Computed properties of CsLuCuO3 (Imm2)

The starting structure is that of Ba2CuO3 (Immm), with Ba replaced by equal parts of Cs and Lu in one ordered arrangement.

LDA: plane-wave DFT (VASP), gave the structure
PET-OMat-S: machine-learned potential, relaxed for itself

Computing times, on virtual CPUs of a shared server
Method | k-points | One run
LDA (VASP) | 10×10×10 | 3.6 min on 2 CPUs
r2SCAN (VASP) | 10×10×10 | 7.2 min on 6 CPUs
PET-OMat-S | n/a | under 1 s on 1 CPU
One run is the wall time to compute the 6-atom cell from scratch, at fixed geometry with those k-points, plus any analysis of its bands, orbitals and charges, which differs between methods.

A machine-learned potential finds that this structure, once disturbed, distorts and gains at least 311 meV per atom. The density of states is a broadened average over interpolated bands, and can be 20% or more from the value at the Fermi level itself. LDA (VASP): With the Lu_3 pseudopotential, Lu's bonds to O and F come out up to about 1% shorter than in all-electron runs with the same functional, and volumes up to 4% smaller.

Formation energy (eV/atom): LDA gives −1.915
Volume per atom (Å³): LDA gives 14.38, PET-OMat-S gives 16.12
Density of states at E_F (states/eV per atom): LDA gives 0.22

It has no band gap in LDA, and the states at the Fermi level are mainly O p and Cu d.

At 0 K, PET-OMat-S finds it unstable, with imaginary vibration at the zone centre (down to 241i cm⁻¹).

The crystal is orthorhombic (Imm2). Its primitive cell in fractional coordinates:
a, b, c = 3.496, 4.118, 6.573 Å; α, β, γ = 108.25°, 105.42°, 90°
O 0.9635 0.9635 0.9271
O 0.8557 0.3557 0.7114
O 0.1803 0.6803 0.3606
Cu 0.0091 0.5091 0.0182
Cs 0.641 0.141 0.2819
Lu 0.3505 0.8505 0.7009